Relaxed structures: KLiHgF6

Films of KLiHgF6 with (11-20) faces were cut to different thicknesses. Each has the bulk's composition, and bare surfaces. The in-plane lattice was held at the bulk's, and all atoms relaxed.

KLiHgF6 (P312), relaxed in PBEsol (our DFT code):
{"group": "P312", "cell": {"a": 5.398, "c": 5.775}, "sites": [["F", "6l", 0.0076, 0.3763, 0.6988], ["Hg", "1f", "2/3", "1/3", 0.5], ["K", "1a", 0, 0, 0], ["Li", "1d", "1/3", "2/3", 0.5]]}

KLiHgF6 (P312), relaxed in r2SCAN+SOC (our DFT code):
{"group": "P312", "cell": {"a": 5.37, "c": 5.788}, "sites": [["F", "6l", 0.0087, 0.3755, 0.6974], ["Hg", "1f", "2/3", "1/3", 0.5], ["K", "1a", 0, 0, 0], ["Li", "1d", "1/3", "2/3", 0.5]]}

KLiHgF6 (P312), relaxed in vdW-DF-cx (SIESTA):
{"group": "P312", "cell": {"a": 5.517, "c": 5.717}, "sites": [["F", "6l", 0.0093, 0.3801, 0.706], ["Hg", "1f", "2/3", "1/3", 0.5], ["K", "1a", 0, 0, 0], ["Li", "1d", "1/3", "2/3", 0.5]]}

The (11-20) surface of KLiHgF6 (P312), 5.4 Å film, relaxed in r2SCAN (our DFT code):
18
Lattice="5.7929 0 0 0 9.3006 0 0 0 17.7717" pbc="T T F"
F 4.497 6.742 6.475
F 4.079 0.284 6.924
F 4.31 2.453 6.93
Hg 3.171 7.885 7.354
K 5.668 4.495 7.636
Li 2.901 1.717 7.743
F 2.12 6.27 7.875
F 1.812 9.161 8.024
F 1.656 2.847 8.364
F 4.136 7.497 9.407
F 3.98 4.51 9.748
F 3.673 1.62 9.897
Li 2.892 6.367 10.029
K 0.125 9.145 10.136
Hg 2.622 3.235 10.417
F 1.714 4.934 10.848
F 1.483 7.103 10.842
F 1.296 2.092 11.297

The (11-20) surface of KLiHgF6 (P312), 5.4 Å film, relaxed in PBEsol (our DFT code):
18
Lattice="5.7749 0 0 0 9.3501 0 0 0 17.7717" pbc="T T F"
F 4.451 6.771 6.51
F 4.283 2.393 6.768
F 4.036 0.288 6.878
Hg 3.148 7.942 7.389
K 5.596 4.423 7.535
Li 2.902 1.741 7.724
F 2.091 6.343 7.964
F 1.793 9.231 8.05
F 1.694 2.945 8.296
F 4.081 7.62 9.476
F 3.982 4.556 9.721
F 3.684 1.667 9.808
Li 2.873 6.416 10.048
K 0.179 9.098 10.237
Hg 2.627 3.267 10.383
F 1.739 4.963 10.893
F 1.492 7.068 11.004
F 1.324 2.096 11.262

The (11-20) surface of KLiHgF6 (P312), 5.4 Å film, relaxed in r2SCAN+SOC (our DFT code):
18
Lattice="5.7892 0 0 0 9.3003 0 0 0 17.7717" pbc="T T F"
F 4.554 6.764 6.467
F 4.117 0.269 6.977
F 4.319 2.516 7.037
Hg 3.187 7.872 7.311
Li 2.865 1.73 7.657
K 5.686 4.535 7.737
F 2.121 6.253 7.694
F 1.797 9.123 7.932
F 1.644 2.789 8.416
F 4.145 7.439 9.355
F 3.992 4.473 9.839
K 0.103 9.185 10.035
F 3.668 1.603 10.078
Li 2.924 6.38 10.114
Hg 2.602 3.221 10.461
F 1.47 7.166 10.734
F 1.672 4.919 10.795
F 1.236 2.114 11.305

The (11-20) surface of KLiHgF6 (P312), 5.4 Å film, relaxed in vdW-DF-cx (SIESTA):
18
Lattice="5.72 0 0 0 9.5531 0 0 0 17.7717" pbc="T T F"
F 4.885 7.07 6.419
F 4.218 0.408 7.046
F 4.338 2.398 7.101
Hg 3.366 8.08 7.314
K 5.593 4.873 7.846
F 2.435 6.269 7.808
F 1.792 9.32 7.826
Li 2.751 1.641 7.865
F 1.5 2.93 8.331
F 4.22 7.706 9.441
K 0.126 0.097 9.926
F 3.928 4.543 9.946
Li 2.969 6.417 9.907
F 3.285 1.493 9.964
Hg 2.354 3.304 10.458
F 1.502 5.185 10.726
F 1.382 7.174 10.671
F 0.835 2.294 11.353

The (11-20) surface of KLiHgF6 (P312), 8.1 Å film, relaxed in r2SCAN (our DFT code):
27
Lattice="5.7929 0 0 0 9.3006 0 0 0 20.471" pbc="T T F"
F 4.223 6.61 6.497
F 4.41 2.377 6.57
F 4.026 0.161 6.83
K 5.688 4.402 7.428
Hg 3.034 7.863 7.408
Li 3.059 1.767 7.548
F 1.879 6.361 7.991
F 1.815 9.23 8.122
F 1.84 2.946 8.202
F 4.048 1.836 9.393
F 4.116 7.434 9.409
F 4.02 4.728 9.563
Hg 2.896 3.229 10.235
Li 2.896 6.38 10.235
K 0 9.17 10.235
F 1.773 4.728 10.908
F 1.745 1.836 11.078
F 1.677 7.434 11.062
F 3.953 2.946 12.269
F 3.978 9.23 12.348
F 3.914 6.361 12.48
Li 2.734 1.767 12.923
K 0.105 4.402 13.043
Hg 2.759 7.863 13.063
F 1.767 0.161 13.641
F 1.383 2.377 13.901
F 1.57 6.61 13.974

The (11-20) surface of KLiHgF6 (P312), 8.1 Å film, relaxed in PBEsol (our DFT code):
27
Lattice="5.7749 0 0 0 9.3501 0 0 0 20.471" pbc="T T F"
F 4.227 6.669 6.419
F 4.445 2.349 6.558
F 4.037 0.172 6.802
Hg 3.036 7.909 7.341
K 5.663 4.404 7.426
Li 3.097 1.771 7.576
F 1.856 6.406 7.862
F 1.811 9.264 8.07
F 1.878 2.996 8.198
F 4.061 1.849 9.393
F 4.086 7.467 9.368
F 4.018 4.778 9.568
Hg 2.887 3.254 10.235
Li 2.887 6.41 10.235
K 0 9.169 10.235
F 1.757 4.778 10.903
F 1.713 1.849 11.078
F 1.689 7.467 11.103
F 3.897 2.996 12.273
F 3.964 9.264 12.401
F 3.919 6.406 12.609
Li 2.678 1.771 12.895
K 0.112 4.404 13.045
Hg 2.739 7.909 13.13
F 1.738 0.172 13.669
F 1.33 2.349 13.913
F 1.548 6.669 14.052

The (11-20) surface of KLiHgF6 (P312), 8.1 Å film, relaxed in r2SCAN+SOC (our DFT code):
27
Lattice="5.7892 0 0 0 9.3003 0 0 0 20.471" pbc="T T F"
F 4.217 6.618 6.504
F 4.396 2.412 6.558
F 4.011 0.153 6.825
K 5.693 4.402 7.413
Hg 3.026 7.862 7.411
Li 3.057 1.783 7.524
F 1.88 6.362 7.994
F 1.804 9.216 8.124
F 1.828 2.935 8.206
F 4.037 1.832 9.39
F 4.109 7.437 9.405
F 4.006 4.707 9.548
Hg 2.895 3.217 10.235
Li 2.895 6.382 10.235
K 0 9.167 10.235
F 1.783 4.707 10.923
F 1.752 1.832 11.081
F 1.68 7.437 11.066
F 3.961 2.935 12.264
F 3.986 9.216 12.347
F 3.909 6.362 12.477
Li 2.732 1.783 12.947
K 0.097 4.402 13.058
Hg 2.763 7.862 13.06
F 1.778 0.153 13.646
F 1.394 2.412 13.912
F 1.572 6.618 13.967
